Relaxed structures: HfZr3Se6Te2

In HfZr3Se6Te2, one Se atom in 18 (site 2 of 6) was replaced by P, Br or Bi. All runs used one cell of 36 atoms, in which the atoms and the lattice relaxed.

HfZr3Se6Te2 (P3m1), relaxed in rVV10:
{"group": "P3m1", "cell": {"a": 3.86, "c": 25.405}, "sites": [["Hf", "1a", 0, 0, 0.2529], ["Se", "1b", "1/3", "2/3", 0.6894], ["Se", "1b", "1/3", "2/3", 0.9312], ["Se", "1c", "2/3", "1/3", 0.0558], ["Se", "1c", "2/3", "1/3", 0.3125], ["Se", "1c", "2/3", "1/3", 0.572], ["Se", "1c", "2/3", "1/3", 0.8138], ["Te", "1b", "1/3", "2/3", 0.1788], ["Te", "1b", "1/3", "2/3", 0.4365], ["Zr", "1a", 0, 0, 0.5121], ["Zr", "1a", 0, 0, 0.7517], ["Zr", "1a", 0, 0, 0.9933]]}

P substituting for Se (site 2 of 6) in HfZr3Se6Te2 (P3m1), 1 in 18, relaxed in r2SCAN+D3(BJ):
{"group": "P31m", "cell": {"a": 6.598, "c": 25.378}, "sites": [["Hf", "3c", 0, 0.3217, 0.2573], ["P", "1a", 0, 0, 0.31], ["Se", "1a", 0, 0, 0.0546], ["Se", "1a", 0, 0, 0.5699], ["Se", "1a", 0, 0, 0.8121], ["Se", "2b", "1/3", "2/3", 0.0544], ["Se", "2b", "1/3", "2/3", 0.3136], ["Se", "2b", "1/3", "2/3", 0.57], ["Se", "2b", "1/3", "2/3", 0.8121], ["Se", "3c", 0, "2/3", 0.6895], ["Se", "3c", 0, 0.6667, 0.9318], ["Te", "3c", 0, 0.6618, 0.1815], ["Te", "3c", 0, 0.6676, 0.4361], ["Zr", "3c", 0, "1/3", 0.7509], ["Zr", "3c", 0, 0.3334, 0.9932], ["Zr", "3c", 0, 0.3335, 0.5107]]}

P substituting for Se (site 2 of 6) in HfZr3Se6Te2 (P3m1), 1 in 18, relaxed in rVV10:
{"group": "P31m", "cell": {"a": 6.663, "c": 25.403}, "sites": [["Hf", "3c", 0, 0.3209, 0.257], ["P", "1a", 0, 0, 0.3106], ["Se", "1a", 0, 0, 0.0559], ["Se", "1a", 0, 0, 0.5712], ["Se", "1a", 0, 0, 0.8135], ["Se", "2b", "1/3", "2/3", 0.0556], ["Se", "2b", "1/3", "2/3", 0.3143], ["Se", "2b", "1/3", "2/3", 0.5713], ["Se", "2b", "1/3", "2/3", 0.8135], ["Se", "3c", 0, 0.6667, 0.6885], ["Se", "3c", 0, 0.6668, 0.9307], ["Te", "3c", 0, 0.6617, 0.1798], ["Te", "3c", 0, 0.6677, 0.4349], ["Zr", "3c", 0, 0.3333, 0.7512], ["Zr", "3c", 0, 0.3334, 0.9933], ["Zr", "3c", 0, 0.3335, 0.511]]}

Br substituting for Se (site 2 of 6) in HfZr3Se6Te2 (P3m1), 1 in 18, relaxed in r2SCAN+D3(BJ):
{"group": "P31m", "cell": {"a": 6.618, "c": 25.441}, "sites": [["Br", "1a", 0, 0, 0.312], ["Hf", "3c", 0, 0.3527, 0.2494], ["Se", "1a", 0, 0, 0.0546], ["Se", "1a", 0, 0, 0.5718], ["Se", "1a", 0, 0, 0.8131], ["Se", "2b", "1/3", "2/3", 0.0548], ["Se", "2b", "1/3", "2/3", 0.3109], ["Se", "2b", "1/3", "2/3", 0.5718], ["Se", "2b", "1/3", "2/3", 0.8131], ["Se", "3c", 0, 0.6666, 0.9326], ["Se", "3c", 0, 0.6667, 0.6911], ["Te", "3c", 0, 0.6663, 0.4388], ["Te", "3c", 0, 0.6745, 0.1787], ["Zr", "3c", 0, 0.3333, 0.513], ["Zr", "3c", 0, 0.3333, 0.7522], ["Zr", "3c", 0, 0.3334, 0.9934]]}

Br substituting for Se (site 2 of 6) in HfZr3Se6Te2 (P3m1), 1 in 18, relaxed in rVV10:
{"group": "P31m", "cell": {"a": 6.685, "c": 25.456}, "sites": [["Br", "1a", 0, 0, 0.6869], ["Hf", "3c", 0, 0.6462, 0.7504], ["Se", "1a", 0, 0, 0.1857], ["Se", "1a", 0, 0, 0.4271], ["Se", "1a", 0, 0, 0.9444], ["Se", "2b", "1/3", "2/3", 0.1858], ["Se", "2b", "1/3", "2/3", 0.4272], ["Se", "2b", "1/3", "2/3", 0.6876], ["Se", "2b", "1/3", "2/3", 0.944], ["Se", "3c", 0, 0.3333, 0.3101], ["Se", "3c", 0, 0.3334, 0.0686], ["Te", "3c", 0, 0.3252, 0.8225], ["Te", "3c", 0, 0.3338, 0.5625], ["Zr", "3c", 0, 0.6666, 0.0067], ["Zr", "3c", 0, 0.6667, 0.2478], ["Zr", "3c", 0, 0.6667, 0.487]]}

Bi substituting for Se (site 2 of 6) in HfZr3Se6Te2 (P3m1), 1 in 18, relaxed in r2SCAN+D3(BJ):
{"group": "P31m", "cell": {"a": 6.622, "c": 25.479}, "sites": [["Bi", "1a", 0, 0, 0.3251], ["Hf", "3c", 0, 0.3379, 0.2508], ["Se", "1a", 0, 0, 0.0532], ["Se", "1a", 0, 0, 0.572], ["Se", "1a", 0, 0, 0.8125], ["Se", "2b", "1/3", "2/3", 0.0532], ["Se", "2b", "1/3", "2/3", 0.3098], ["Se", "2b", "1/3", "2/3", 0.5721], ["Se", "2b", "1/3", "2/3", 0.8125], ["Se", "3c", 0, 0.6667, 0.6908], ["Se", "3c", 0, 0.6667, 0.9315], ["Te", "3c", 0, 0.6659, 0.4392], ["Te", "3c", 0, 0.6687, 0.1778], ["Zr", "3c", 0, 0.3331, 0.5133], ["Zr", "3c", 0, 0.3333, 0.7517], ["Zr", "3c", 0, 0.3334, 0.9923]]}

Bi substituting for Se (site 2 of 6) in HfZr3Se6Te2 (P3m1), 1 in 18, relaxed in rVV10:
{"group": "P31m", "cell": {"a": 6.689, "c": 25.502}, "sites": [["Bi", "1a", 0, 0, 0.6742], ["Hf", "3c", 0, 0.6607, 0.75], ["Se", "1a", 0, 0, 0.1861], ["Se", "1a", 0, 0, 0.4266], ["Se", "1a", 0, 0, 0.9455], ["Se", "2b", "1/3", "2/3", 0.1861], ["Se", "2b", "1/3", "2/3", 0.4266], ["Se", "2b", "1/3", "2/3", 0.6895], ["Se", "2b", "1/3", "2/3", 0.9455], ["Se", "3c", 0, 0.3333, 0.0696], ["Se", "3c", 0, 0.3334, 0.3101], ["Te", "3c", 0, 0.331, 0.824], ["Te", "3c", 0, 0.3343, 0.5618], ["Zr", "3c", 0, 0.6666, 0.0077], ["Zr", "3c", 0, 0.6667, 0.248], ["Zr", "3c", 0, 0.6672, 0.4864]]}
